Relaxed structures: K2Te

Biaxial strain was applied to K2Te in the (110) plane. Positive strain is tensile. The atoms and the rest of the lattice relaxed, so that the only stress is the imposed one.

K2Te (Fm-3m), -1% biaxial strain in the (110) plane, relaxed in PBE (ABINIT):
{"group": "Immm", "cell": {"a": 5.768, "b": 5.872, "c": 8.157}, "sites": [["K", "4j", 0, 0.5, 0.2483], ["Te", "2a", 0, 0, 0]]}

K2Te (Fm-3m), -0.5% biaxial strain in the (110) plane, relaxed in PBE (ABINIT):
{"group": "Immm", "cell": {"a": 5.797, "b": 5.849, "c": 8.199}, "sites": [["K", "4j", 0, 0.5, 0.2492], ["Te", "2a", 0, 0, 0]]}

K2Te (Fm-3m), +0.5% biaxial strain in the (110) plane, relaxed in PBE (ABINIT):
{"group": "Immm", "cell": {"a": 5.803, "b": 5.856, "c": 8.281}, "sites": [["K", "4j", 0, 0.5, 0.2492], ["Te", "2a", 0, 0, 0]]}

K2Te (Fm-3m), +1% biaxial strain in the (110) plane, relaxed in PBE (ABINIT):
{"group": "Immm", "cell": {"a": 5.781, "b": 5.885, "c": 8.322}, "sites": [["K", "4j", 0, 0.5, 0.2484], ["Te", "2a", 0, 0, 0]]}

K2Te (Fm-3m), +1% biaxial strain in the (110) plane, other dimensions held, relaxed in PBE (ABINIT):
{"group": "Immm", "cell": {"a": 5.826, "b": 5.885, "c": 8.322}, "sites": [["K", "4j", 0, 0.5, 0.2491], ["Te", "2a", 0, 0, 0]]}
